Relaxed structures: CdAs2

In CdAs2, a fraction x of the As atoms was replaced by P. Every composition used one cell of 12 atoms with 8 of these sites, and the atoms and the lattice relaxed.

Cd4As5P3 (P2), relaxed in PBEsol (VASP):
{"group": "P2", "cell": {"a": 4.578, "b": 8.054, "c": 7.653, "beta": 90.3}, "sites": [["As", "1b", 0, 0.5606, 0.5], ["As", "2e", 0.2489, 0.2486, 0.8069], ["As", "2e", 0.2538, 0.754, 0.6961], ["Cd", "2e", 0.1385, 0.001, 0.2503], ["Cd", "2e", 0.3737, 0.5053, 0.2375], ["P", "1a", 0, 0.4223, 0], ["P", "1c", 0.5, 0.0736, 0], ["P", "1d", 0.5, 0.9256, 0.5]]}

Cd4As5P3 (P2), relaxed in AM05 (SIESTA):
{"group": "P2", "cell": {"a": 4.566, "b": 8.107, "c": 7.625, "beta": 90.25}, "sites": [["As", "1b", 0, 0.561, 0.5], ["As", "2e", 0.2492, 0.2485, 0.8041], ["As", "2e", 0.2535, 0.754, 0.6991], ["Cd", "2e", 0.1381, 0.0013, 0.2505], ["Cd", "2e", 0.3751, 0.5053, 0.2363], ["P", "1a", 0, 0.4219, 0], ["P", "1c", 0.5, 0.0737, 0], ["P", "1d", 0.5, 0.9252, 0.5]]}

Cd4As3P5 (P2), relaxed in PBEsol (VASP):
{"group": "P2", "cell": {"a": 4.52, "b": 7.573, "c": 7.983, "beta": 90.23}, "sites": [["As", "1b", 0, 0.0523, 0.5], ["As", "1c", 0.5, 0.5566, 0], ["As", "1d", 0.5, 0.4436, 0.5], ["Cd", "2e", 0.1121, 0.5006, 0.2501], ["Cd", "2e", 0.376, 0.0058, 0.2383], ["P", "1a", 0, 0.9287, 0], ["P", "2e", 0.2443, 0.7547, 0.8276], ["P", "2e", 0.251, 0.2484, 0.6763]]}

Cd4As3P5 (P2), relaxed in LDA (GPAW):
{"group": "P2", "cell": {"a": 4.465, "b": 7.475, "c": 7.869, "beta": 90.19}, "sites": [["As", "1b", 0, 0.0499, 0.5], ["As", "1c", 0.5, 0.5544, 0], ["As", "1d", 0.5, 0.4456, 0.5], ["Cd", "2e", 0.1124, 0.5005, 0.2501], ["Cd", "2e", 0.3758, 0.0065, 0.2377], ["P", "1a", 0, 0.9306, 0], ["P", "2e", 0.2451, 0.7544, 0.8252], ["P", "2e", 0.2506, 0.2483, 0.6781]]}

Cd4As3P5 (P2), relaxed in AM05 (SIESTA):
{"group": "P2", "cell": {"a": 4.507, "b": 7.555, "c": 8.017, "beta": 90.22}, "sites": [["As", "1b", 0, 0.0499, 0.5], ["As", "1c", 0.5, 0.5542, 0], ["As", "1d", 0.5, 0.4461, 0.5], ["Cd", "2e", 0.1121, 0.5006, 0.2499], ["Cd", "2e", 0.3752, 0.0057, 0.2379], ["P", "1a", 0, 0.9309, 0], ["P", "2e", 0.2445, 0.7547, 0.8273], ["P", "2e", 0.2511, 0.2484, 0.6767]]}

Cd4AsP7 (P2), relaxed in PBEsol (VASP):
{"group": "P2", "cell": {"a": 4.46, "b": 7.635, "c": 7.774, "beta": 90.24}, "sites": [["As", "1c", 0.5, 0.5566, 0], ["Cd", "2e", 0.1178, 0.5057, 0.2619], ["Cd", "2e", 0.3721, 0.0009, 0.2495], ["P", "1a", 0, 0.9278, 0], ["P", "1b", 0, 0.0721, 0.5], ["P", "1d", 0.5, 0.4244, 0.5], ["P", "2e", 0.2445, 0.7541, 0.8229], ["P", "2e", 0.2507, 0.2489, 0.6735]]}

Cd4AsP7 (P2), relaxed in AM05 (SIESTA):
{"group": "P2", "cell": {"a": 4.445, "b": 7.633, "c": 7.776, "beta": 90.22}, "sites": [["As", "1c", 0.5, 0.5548, 0], ["Cd", "2e", 0.1174, 0.506, 0.263], ["Cd", "2e", 0.3717, 0.0009, 0.2497], ["P", "1a", 0, 0.9293, 0], ["P", "1b", 0, 0.0706, 0.5], ["P", "1d", 0.5, 0.4258, 0.5], ["P", "2e", 0.2449, 0.7541, 0.8216], ["P", "2e", 0.2507, 0.2488, 0.6749]]}

CdP2 (I4122), relaxed in LDA (GPAW):
{"group": "I4_122", "cell": {"a": 7.566, "c": 4.382}, "sites": [["Cd", "4a", 0, 0, 0], ["P", "8f", 0.0718, 0.25, 0.625]]}

CdP2 (I4122), relaxed in AM05 (SIESTA):
{"group": "I4_122", "cell": {"a": 7.663, "c": 4.417}, "sites": [["Cd", "4a", 0, 0, 0], ["P", "8f", 0.0726, 0.25, 0.625]]}
